Relaxed structures: Ti2VSi2

A uniaxial stress strained Ti2VSi2 along [110]. Positive strain is tensile. Indices refer to the conventional cell of the ordered crystal (P4/mbm). The atoms and the rest of the lattice relaxed, so that the only stress is the imposed one.

Ti2VSi2 (P4/mbm), relaxed in BEEF-vdW (VASP):
{"group": "P4/mbm", "cell": {"a": 6.471, "c": 3.47}, "sites": [["Si", "4h", 0.1295, 0.3705, 0.5], ["Ti", "4g", 0.1723, 0.6723, 0], ["V", "2b", 0, 0, 0.5]]}

Ti2VSi2 (P4/mbm), relaxed in HISS (our DFT code):
{"group": "P4/mbm", "cell": {"a": 6.367, "c": 3.471}, "sites": [["Si", "4h", 0.1295, 0.3705, 0.5], ["Ti", "4g", 0.1728, 0.6728, 0], ["V", "2b", 0, 0, 0.5]]}

Ti2VSi2 (P4/mbm), -1% uniaxial strain along [110], relaxed in r2SCAN (our DFT code):
{"group": "Cmmm", "cell": {"a": 9.025, "b": 9.128, "c": 3.488}, "sites": [["Si", "4h", 0.1299, 0, 0.5], ["Si", "4j", 0, 0.3705, 0.5], ["Ti", "4g", 0.1719, 0.5, 0], ["Ti", "4i", 0, 0.1724, 0], ["V", "4f", 0.25, 0.25, 0.5]]}

Ti2VSi2 (P4/mbm), -1% uniaxial strain along [110], relaxed in PBEsol (our DFT code):
{"group": "Cmmm", "cell": {"a": 9.001, "b": 9.101, "c": 3.445}, "sites": [["Si", "4h", 0.1305, 0, 0.5], ["Si", "4j", 0, 0.3699, 0.5], ["Ti", "4g", 0.1716, 0.5, 0], ["Ti", "4i", 0, 0.1721, 0], ["V", "4f", 0.25, 0.25, 0.5]]}

Ti2VSi2 (P4/mbm), -1% uniaxial strain along [110], relaxed in BEEF-vdW (VASP):
{"group": "Cmmm", "cell": {"a": 9.059, "b": 9.162, "c": 3.486}, "sites": [["Si", "4h", 0.1298, 0, 0.5], ["Si", "4j", 0, 0.3705, 0.5], ["Ti", "4g", 0.172, 0.5, 0], ["Ti", "4i", 0, 0.1724, 0], ["V", "4f", 0.25, 0.25, 0.5]]}

Ti2VSi2 (P4/mbm), -1% uniaxial strain along [110], relaxed in HSE06 (our DFT code):
{"group": "Cmmm", "cell": {"a": 8.967, "b": 9.072, "c": 3.487}, "sites": [["Si", "4h", 0.1303, 0, 0.5], ["Si", "4j", 0, 0.3702, 0.5], ["Ti", "4g", 0.172, 0.5, 0], ["Ti", "4i", 0, 0.1726, 0], ["V", "4f", 0.25, 0.25, 0.5]]}

Ti2VSi2 (P4/mbm), -1% uniaxial strain along [110], relaxed in HISS (our DFT code):
{"group": "Cmmm", "cell": {"a": 8.915, "b": 9.025, "c": 3.482}, "sites": [["Si", "4h", 0.13, 0, 0.5], ["Si", "4j", 0, 0.3705, 0.5], ["Ti", "4g", 0.1724, 0.5, 0], ["Ti", "4i", 0, 0.1731, 0], ["V", "4f", 0.25, 0.25, 0.5]]}

Ti2VSi2 (P4/mbm), -0.5% uniaxial strain along [110], relaxed in r2SCAN (our DFT code):
{"group": "Cmmm", "cell": {"a": 9.071, "b": 9.122, "c": 3.48}, "sites": [["Si", "4h", 0.1297, 0, 0.5], ["Si", "4j", 0, 0.3705, 0.5], ["Ti", "4g", 0.1721, 0.5, 0], ["Ti", "4i", 0, 0.1723, 0], ["V", "4f", 0.25, 0.25, 0.5]]}

Ti2VSi2 (P4/mbm), -0.5% uniaxial strain along [110], relaxed in PBEsol (our DFT code):
{"group": "Cmmm", "cell": {"a": 9.046, "b": 9.096, "c": 3.437}, "sites": [["Si", "4h", 0.1303, 0, 0.5], ["Si", "4j", 0, 0.3699, 0.5], ["Ti", "4g", 0.1718, 0.5, 0], ["Ti", "4i", 0, 0.172, 0], ["V", "4f", 0.25, 0.25, 0.5]]}

Ti2VSi2 (P4/mbm), -0.5% uniaxial strain along [110], relaxed in BEEF-vdW (VASP):
{"group": "Cmmm", "cell": {"a": 9.105, "b": 9.156, "c": 3.478}, "sites": [["Si", "4h", 0.1296, 0, 0.5], ["Si", "4j", 0, 0.3705, 0.5], ["Ti", "4g", 0.1721, 0.5, 0], ["Ti", "4i", 0, 0.1723, 0], ["V", "4f", 0.25, 0.25, 0.5]]}

Ti2VSi2 (P4/mbm), -0.5% uniaxial strain along [110], relaxed in HSE06 (our DFT code):
{"group": "Cmmm", "cell": {"a": 9.013, "b": 9.065, "c": 3.48}, "sites": [["Si", "4h", 0.13, 0, 0.5], ["Si", "4j", 0, 0.3702, 0.5], ["Ti", "4g", 0.1722, 0.5, 0], ["Ti", "4i", 0, 0.1724, 0], ["V", "4f", 0.25, 0.25, 0.5]]}

Ti2VSi2 (P4/mbm), -0.5% uniaxial strain along [110], relaxed in HISS (our DFT code):
{"group": "Cmmm", "cell": {"a": 8.96, "b": 9.015, "c": 3.477}, "sites": [["Si", "4h", 0.1298, 0, 0.5], ["Si", "4j", 0, 0.3705, 0.5], ["Ti", "4g", 0.1726, 0.5, 0], ["Ti", "4i", 0, 0.1729, 0], ["V", "4f", 0.25, 0.25, 0.5]]}

Ti2VSi2 (P4/mbm), +0.5% uniaxial strain along [110], relaxed in r2SCAN (our DFT code):
{"group": "Cmmm", "cell": {"a": 9.111, "b": 9.162, "c": 3.466}, "sites": [["Si", "4h", 0.1294, 0.5, 0.5], ["Si", "4j", 0, 0.1293, 0.5], ["Ti", "4g", 0.1721, 0, 0], ["Ti", "4i", 0, 0.3276, 0], ["V", "4f", 0.25, 0.25, 0.5]]}

Ti2VSi2 (P4/mbm), +0.5% uniaxial strain along [110], relaxed in PBEsol (our DFT code):
{"group": "Cmmm", "cell": {"a": 9.087, "b": 9.137, "c": 3.421}, "sites": [["Si", "4h", 0.1301, 0.5, 0.5], ["Si", "4j", 0, 0.13, 0.5], ["Ti", "4g", 0.1718, 0, 0], ["Ti", "4i", 0, 0.3279, 0], ["V", "4f", 0.25, 0.25, 0.5]]}

Ti2VSi2 (P4/mbm), +0.5% uniaxial strain along [110], relaxed in BEEF-vdW (VASP):
{"group": "Cmmm", "cell": {"a": 9.146, "b": 9.197, "c": 3.462}, "sites": [["Si", "4h", 0.1294, 0.5, 0.5], ["Si", "4j", 0, 0.1293, 0.5], ["Ti", "4g", 0.1722, 0, 0], ["Ti", "4i", 0, 0.3276, 0], ["V", "4f", 0.25, 0.25, 0.5]]}

Ti2VSi2 (P4/mbm), +0.5% uniaxial strain along [110], relaxed in HSE06 (our DFT code):
{"group": "Cmmm", "cell": {"a": 9.05, "b": 9.103, "c": 3.467}, "sites": [["Si", "4h", 0.1298, 0.5, 0.5], ["Si", "4j", 0, 0.1296, 0.5], ["Ti", "4g", 0.1722, 0, 0], ["Ti", "4i", 0, 0.3275, 0], ["V", "4f", 0.25, 0.25, 0.5]]}

Ti2VSi2 (P4/mbm), +0.5% uniaxial strain along [110], relaxed in HISS (our DFT code):
{"group": "Cmmm", "cell": {"a": 8.995, "b": 9.05, "c": 3.465}, "sites": [["Si", "4h", 0.1295, 0.5, 0.5], ["Si", "4j", 0, 0.1293, 0.5], ["Ti", "4g", 0.1726, 0, 0], ["Ti", "4i", 0, 0.327, 0], ["V", "4f", 0.25, 0.25, 0.5]]}

Ti2VSi2 (P4/mbm), +1% uniaxial strain along [110], relaxed in r2SCAN (our DFT code):
{"group": "Cmmm", "cell": {"a": 9.106, "b": 9.208, "c": 3.458}, "sites": [["Si", "4h", 0.1294, 0.5, 0.5], ["Si", "4j", 0, 0.1291, 0.5], ["Ti", "4g", 0.1721, 0, 0], ["Ti", "4i", 0, 0.3275, 0], ["V", "4f", 0.25, 0.25, 0.5]]}

Ti2VSi2 (P4/mbm), +1% uniaxial strain along [110], relaxed in PBEsol (our DFT code):
{"group": "Cmmm", "cell": {"a": 9.084, "b": 9.182, "c": 3.412}, "sites": [["Si", "4h", 0.1301, 0.5, 0.5], ["Si", "4j", 0, 0.1298, 0.5], ["Ti", "4g", 0.1718, 0, 0], ["Ti", "4i", 0, 0.3277, 0], ["V", "4f", 0.25, 0.25, 0.5]]}

Ti2VSi2 (P4/mbm), +1% uniaxial strain along [110], relaxed in BEEF-vdW (VASP):
{"group": "Cmmm", "cell": {"a": 9.143, "b": 9.242, "c": 3.454}, "sites": [["Si", "4h", 0.1294, 0.5, 0.5], ["Si", "4j", 0, 0.1292, 0.5], ["Ti", "4g", 0.1721, 0, 0], ["Ti", "4i", 0, 0.3274, 0], ["V", "4f", 0.25, 0.25, 0.5]]}

Ti2VSi2 (P4/mbm), +1% uniaxial strain along [110], relaxed in HSE06 (our DFT code):
{"group": "Cmmm", "cell": {"a": 9.043, "b": 9.148, "c": 3.46}, "sites": [["Si", "4h", 0.1298, 0.5, 0.5], ["Si", "4j", 0, 0.1294, 0.5], ["Ti", "4g", 0.1721, 0, 0], ["Ti", "4i", 0, 0.3273, 0], ["V", "4f", 0.25, 0.25, 0.5]]}

Ti2VSi2 (P4/mbm), +1% uniaxial strain along [110], relaxed in HISS (our DFT code):
{"group": "Cmmm", "cell": {"a": 8.985, "b": 9.095, "c": 3.459}, "sites": [["Si", "4h", 0.1295, 0.5, 0.5], ["Si", "4j", 0, 0.129, 0.5], ["Ti", "4g", 0.1725, 0, 0], ["Ti", "4i", 0, 0.3268, 0], ["V", "4f", 0.25, 0.25, 0.5]]}

Ti2VSi2 (P4/mbm), +1% uniaxial strain along [110], other dimensions held, relaxed in r2SCAN (our DFT code):
{"group": "Cmmm", "cell": {"a": 9.116, "b": 9.208, "c": 3.473}, "sites": [["Si", "4h", 0.1295, 0.5, 0.5], ["Si", "4j", 0, 0.1292, 0.5], ["Ti", "4g", 0.172, 0, 0], ["Ti", "4i", 0, 0.3276, 0], ["V", "4f", 0.25, 0.25, 0.5]]}

Ti2VSi2 (P4/mbm), +1% uniaxial strain along [110], other dimensions held, relaxed in PBEsol (our DFT code):
{"group": "Cmmm", "cell": {"a": 9.092, "b": 9.182, "c": 3.429}, "sites": [["Si", "4h", 0.1302, 0.5, 0.5], ["Si", "4j", 0, 0.1299, 0.5], ["Ti", "4g", 0.1717, 0, 0], ["Ti", "4i", 0, 0.3278, 0], ["V", "4f", 0.25, 0.25, 0.5]]}

Ti2VSi2 (P4/mbm), +1% uniaxial strain along [110], other dimensions held, relaxed in BEEF-vdW (VASP):
{"group": "Cmmm", "cell": {"a": 9.151, "b": 9.242, "c": 3.47}, "sites": [["Si", "4h", 0.1295, 0.5, 0.5], ["Si", "4j", 0, 0.1292, 0.5], ["Ti", "4g", 0.1721, 0, 0], ["Ti", "4i", 0, 0.3275, 0], ["V", "4f", 0.25, 0.25, 0.5]]}

Ti2VSi2 (P4/mbm), +1% uniaxial strain along [110], other dimensions held, relaxed in HSE06 (our DFT code):
{"group": "Cmmm", "cell": {"a": 9.058, "b": 9.148, "c": 3.473}, "sites": [["Si", "4h", 0.1298, 0.5, 0.5], ["Si", "4j", 0, 0.1295, 0.5], ["Ti", "4g", 0.1721, 0, 0], ["Ti", "4i", 0, 0.3274, 0], ["V", "4f", 0.25, 0.25, 0.5]]}

Ti2VSi2 (P4/mbm), +1% uniaxial strain along [110], other dimensions held, relaxed in HISS (our DFT code):
{"group": "Cmmm", "cell": {"a": 9.005, "b": 9.095, "c": 3.471}, "sites": [["Si", "4h", 0.1295, 0.5, 0.5], ["Si", "4j", 0, 0.1291, 0.5], ["Ti", "4g", 0.1726, 0, 0], ["Ti", "4i", 0, 0.3269, 0], ["V", "4f", 0.25, 0.25, 0.5]]}
